Relaxed structures: Sc4InN5

In Sc4InN5, every In atom was replaced by Al or Ga. Each began in the structure of Sc4InN5, and the atoms and the lattice relaxed within its symmetry.

Sc4InN5 (I4/m), relaxed in HSE06 (our DFT code):
{"group": "I4/m", "cell": {"a": 7.151, "c": 4.515}, "sites": [["In", "2a", 0, 0, 0], ["N", "2b", 0, 0, 0.5], ["N", "8h", 0.1059, 0.3086, 0], ["Sc", "8h", 0.1002, 0.3002, 0.5]]}

Sc4InN5 (I4/m), relaxed in r2SCAN (our DFT code):
{"group": "I4/m", "cell": {"a": 7.17, "c": 4.525}, "sites": [["In", "2a", 0, 0, 0], ["N", "2b", 0, 0, 0.5], ["N", "8h", 0.1059, 0.3088, 0], ["Sc", "8h", 0.1001, 0.3002, 0.5]]}

Sc4InN5 (I4/m), relaxed in r2SCAN+rVV10 (our DFT code):
{"group": "I4/m", "cell": {"a": 7.155, "c": 4.515}, "sites": [["In", "2a", 0, 0, 0], ["N", "2b", 0, 0, 0.5], ["N", "8h", 0.1059, 0.3088, 0], ["Sc", "8h", 0.1001, 0.3002, 0.5]]}

Sc4InN5 (I4/m), relaxed in MS1 (VASP):
{"group": "I4/m", "cell": {"a": 7.21, "c": 4.55}, "sites": [["In", "2a", 0, 0, 0], ["N", "2b", 0, 0, 0.5], ["N", "8h", 0.1058, 0.3087, 0], ["Sc", "8h", 0.1008, 0.3002, 0.5]]}

Sc4InN5 (I4/m), relaxed in HISS+SOC (our DFT code):
{"group": "I4/m", "cell": {"a": 7.129, "c": 4.503}, "sites": [["In", "2a", 0, 0, 0], ["N", "2b", 0, 0, 0.5], ["N", "8h", 0.1053, 0.3076, 0], ["Sc", "8h", 0.1003, 0.3002, 0.5]]}

Sc4AlN5 (I4/m), relaxed in HSE06 (our DFT code):
{"group": "I4/m", "cell": {"a": 6.96, "c": 4.44}, "sites": [["Al", "2a", 0, 0, 0], ["N", "2b", 0, 0, 0.5], ["N", "8h", 0.0963, 0.2903, 0], ["Sc", "8h", 0.0997, 0.2977, 0.5]]}

Sc4AlN5 (I4/m), relaxed in r2SCAN+rVV10 (our DFT code):
{"group": "I4/m", "cell": {"a": 6.962, "c": 4.442}, "sites": [["Al", "2a", 0, 0, 0], ["N", "2b", 0, 0, 0.5], ["N", "8h", 0.0961, 0.2899, 0], ["Sc", "8h", 0.0994, 0.2979, 0.5]]}

Sc4AlN5 (I4/m), relaxed in MS1 (VASP):
{"group": "I4/m", "cell": {"a": 7.011, "c": 4.48}, "sites": [["Al", "2a", 0, 0, 0], ["N", "2b", 0, 0, 0.5], ["N", "8h", 0.0958, 0.2897, 0], ["Sc", "8h", 0.0989, 0.2977, 0.5]]}

Sc4AlN5 (I4/m), relaxed in HISS+SOC (our DFT code):
{"group": "I4/m", "cell": {"a": 6.943, "c": 4.43}, "sites": [["Al", "2a", 0, 0, 0], ["N", "2b", 0, 0, 0.5], ["N", "8h", 0.096, 0.29, 0], ["Sc", "8h", 0.0999, 0.2976, 0.5]]}

Sc4GaN5 (I4/m), relaxed in HSE06 (our DFT code):
{"group": "I4/m", "cell": {"a": 7.012, "c": 4.46}, "sites": [["Ga", "2a", 0, 0, 0], ["N", "2b", 0, 0, 0.5], ["N", "8h", 0.0998, 0.2973, 0], ["Sc", "8h", 0.1001, 0.298, 0.5]]}

Sc4GaN5 (I4/m), relaxed in r2SCAN (our DFT code):
{"group": "I4/m", "cell": {"a": 7.028, "c": 4.47}, "sites": [["Ga", "2a", 0, 0, 0], ["N", "2b", 0, 0, 0.5], ["N", "8h", 0.0999, 0.2973, 0], ["Sc", "8h", 0.0999, 0.298, 0.5]]}

Sc4GaN5 (I4/m), relaxed in r2SCAN+rVV10 (our DFT code):
{"group": "I4/m", "cell": {"a": 7.014, "c": 4.46}, "sites": [["Ga", "2a", 0, 0, 0], ["N", "2b", 0, 0, 0.5], ["N", "8h", 0.0998, 0.2972, 0], ["Sc", "8h", 0.0998, 0.2981, 0.5]]}

Sc4GaN5 (I4/m), relaxed in MS1 (VASP):
{"group": "I4/m", "cell": {"a": 7.073, "c": 4.496}, "sites": [["Ga", "2a", 0, 0, 0], ["N", "2b", 0, 0, 0.5], ["N", "8h", 0.0999, 0.2979, 0], ["Sc", "8h", 0.1003, 0.298, 0.5]]}

Sc4GaN5 (I4/m), relaxed in HISS+SOC (our DFT code):
{"group": "I4/m", "cell": {"a": 6.99, "c": 4.449}, "sites": [["Ga", "2a", 0, 0, 0], ["N", "2b", 0, 0, 0.5], ["N", "8h", 0.0992, 0.2963, 0], ["Sc", "8h", 0.1002, 0.2979, 0.5]]}

Sc4GaN5 (I4/m), held on the lattice of Sc4InN5, relaxed in HSE06 (our DFT code):
{"group": "I4/m", "cell": {"a": 7.151, "c": 4.515}, "sites": [["Ga", "2a", 0, 0, 0], ["N", "2b", 0, 0, 0.5], ["N", "8h", 0.1004, 0.2977, 0], ["Sc", "8h", 0.1007, 0.2978, 0.5]]}

Sc4GaN5 (I4/m), held on the lattice of Sc4InN5, relaxed in PBEsol (our DFT code):
{"group": "I4/m", "cell": {"a": 7.13, "c": 4.496}, "sites": [["Ga", "2a", 0, 0, 0], ["N", "2b", 0, 0, 0.5], ["N", "8h", 0.1013, 0.2993, 0], ["Sc", "8h", 0.1001, 0.298, 0.5]]}

Sc4GaN5 (I4/m), held on the lattice of Sc4InN5, relaxed in r2SCAN (our DFT code):
{"group": "I4/m", "cell": {"a": 7.17, "c": 4.525}, "sites": [["Ga", "2a", 0, 0, 0], ["N", "2b", 0, 0, 0.5], ["N", "8h", 0.1005, 0.2979, 0], ["Sc", "8h", 0.1005, 0.2978, 0.5]]}

Sc4GaN5 (I4/m), held on the lattice of Sc4InN5, relaxed in r2SCAN+rVV10 (our DFT code):
{"group": "I4/m", "cell": {"a": 7.155, "c": 4.515}, "sites": [["Ga", "2a", 0, 0, 0], ["N", "2b", 0, 0, 0.5], ["N", "8h", 0.1004, 0.2979, 0], ["Sc", "8h", 0.1004, 0.2978, 0.5]]}

Sc4GaN5 (I4/m), held on the lattice of Sc4InN5, relaxed in MS1 (VASP):
{"group": "I4/m", "cell": {"a": 7.21, "c": 4.55}, "sites": [["Ga", "2a", 0, 0, 0], ["N", "2b", 0, 0, 0.5], ["N", "8h", 0.1006, 0.2989, 0], ["Sc", "8h", 0.1005, 0.2979, 0.5]]}

Sc4GaN5 (I4/m), held on the lattice of Sc4InN5, relaxed in HISS+SOC (our DFT code):
{"group": "I4/m", "cell": {"a": 7.129, "c": 4.503}, "sites": [["Ga", "2a", 0, 0, 0], ["N", "2b", 0, 0, 0.5], ["N", "8h", 0.0997, 0.2966, 0], ["Sc", "8h", 0.1009, 0.2976, 0.5]]}
